Relaxed structures: CaYSn2

In CaYSn2, one Sn atom in 16 was replaced by Ge or As. All runs used one cell of 32 atoms, in which the atoms and the lattice relaxed.

CaYSn2 (P4/mmm), relaxed in PBEsol:
{"group": "P4/mmm", "cell": {"a": 3.443, "c": 8.835}, "sites": [["Ca", "1a", 0, 0, 0], ["Sn", "2h", 0.5, 0.5, 0.2553], ["Y", "1b", 0, 0, 0.5]]}

Ge substituting for Sn in CaYSn2 (P4/mmm), 1 in 16, relaxed in r2SCAN:
{"group": "I4mm", "cell": {"a": 9.911, "c": 17.621}, "sites": [["Ca", "8d", 0, 0.2463, 0.0037], ["Ca", "8d", 0, 0.2507, 0.4991], ["Ge", "2a", 0, 0, 0.1304], ["Sn", "2a", 0, 0, 0.3712], ["Sn", "2a", 0, 0, 0.6277], ["Sn", "2a", 0, 0, 0.8737], ["Sn", "4b", 0, 0.5, 0.1277], ["Sn", "4b", 0, 0.5, 0.372], ["Sn", "8c", 0.2473, 0.2473, 0.6276], ["Sn", "8c", 0.2494, 0.2494, 0.372], ["Y", "8d", 0, 0.2464, 0.2462], ["Y", "8d", 0, 0.2507, 0.7509]]}

Ge substituting for Sn in CaYSn2 (P4/mmm), 1 in 16, relaxed in PBEsol:
{"group": "I4mm", "cell": {"a": 9.721, "c": 17.578}, "sites": [["Ca", "8d", 0, 0.2463, 0.0034], ["Ca", "8d", 0, 0.2507, 0.4996], ["Ge", "2a", 0, 0, 0.1299], ["Sn", "2a", 0, 0, 0.3718], ["Sn", "2a", 0, 0, 0.6274], ["Sn", "2a", 0, 0, 0.8733], ["Sn", "4b", 0, 0.5, 0.1275], ["Sn", "4b", 0, 0.5, 0.3722], ["Sn", "8c", 0.2484, 0.2484, 0.6274], ["Sn", "8c", 0.2497, 0.2497, 0.3722], ["Y", "8d", 0, 0.2466, 0.2467], ["Y", "8d", 0, 0.2506, 0.7502]]}

Ge substituting for Sn in CaYSn2 (P4/mmm), 1 in 16, relaxed in HSE06:
{"group": "I4mm", "cell": {"a": 9.906, "c": 17.682}, "sites": [["Ca", "8d", 0, 0.2467, 0.0033], ["Ca", "8d", 0, 0.2506, 0.4992], ["Ge", "2a", 0, 0, 0.131], ["Sn", "2a", 0, 0, 0.3709], ["Sn", "2a", 0, 0, 0.6282], ["Sn", "2a", 0, 0, 0.8729], ["Sn", "4b", 0, 0.5, 0.1282], ["Sn", "4b", 0, 0.5, 0.3714], ["Sn", "8c", 0.2478, 0.2478, 0.6282], ["Sn", "8c", 0.2494, 0.2494, 0.3715], ["Y", "8d", 0, 0.2467, 0.2465], ["Y", "8d", 0, 0.2506, 0.7507]]}

As substituting for Sn in CaYSn2 (P4/mmm), 1 in 16, relaxed in r2SCAN:
{"group": "I4mm", "cell": {"a": 9.981, "c": 17.453}, "sites": [["As", "2a", 0, 0, 0.1329], ["Ca", "8d", 0, 0.246, 0.0073], ["Ca", "8d", 0, 0.2508, 0.4963], ["Sn", "2a", 0, 0, 0.3675], ["Sn", "2a", 0, 0, 0.6263], ["Sn", "2a", 0, 0, 0.8775], ["Sn", "4b", 0, 0.5, 0.1275], ["Sn", "4b", 0, 0.5, 0.3717], ["Sn", "8c", 0.2376, 0.2376, 0.6279], ["Sn", "8c", 0.2485, 0.2485, 0.3718], ["Y", "8d", 0, 0.2463, 0.2421], ["Y", "8d", 0, 0.2499, 0.754]]}

As substituting for Sn in CaYSn2 (P4/mmm), 1 in 16, relaxed in PBEsol:
{"group": "I4mm", "cell": {"a": 9.75, "c": 17.5}, "sites": [["As", "2a", 0, 0, 0.1317], ["Ca", "8d", 0, 0.246, 0.0062], ["Ca", "8d", 0, 0.2507, 0.4975], ["Sn", "2a", 0, 0, 0.369], ["Sn", "2a", 0, 0, 0.6265], ["Sn", "2a", 0, 0, 0.8763], ["Sn", "4b", 0, 0.5, 0.1271], ["Sn", "4b", 0, 0.5, 0.3721], ["Sn", "8c", 0.2407, 0.2407, 0.6275], ["Sn", "8c", 0.249, 0.249, 0.3722], ["Y", "8d", 0, 0.2464, 0.2438], ["Y", "8d", 0, 0.2501, 0.7522]]}

As substituting for Sn in CaYSn2 (P4/mmm), 1 in 16, relaxed in HSE06:
{"group": "I4mm", "cell": {"a": 9.974, "c": 17.519}, "sites": [["As", "2a", 0, 0, 0.1344], ["Ca", "8d", 0, 0.2466, 0.007], ["Ca", "8d", 0, 0.2506, 0.4965], ["Sn", "2a", 0, 0, 0.367], ["Sn", "2a", 0, 0, 0.6269], ["Sn", "2a", 0, 0, 0.8767], ["Sn", "4b", 0, 0.5, 0.1279], ["Sn", "4b", 0, 0.5, 0.3711], ["Sn", "8c", 0.2376, 0.2376, 0.6285], ["Sn", "8c", 0.2481, 0.2481, 0.3712], ["Y", "8d", 0, 0.2464, 0.2421], ["Y", "8d", 0, 0.2499, 0.7539]]}
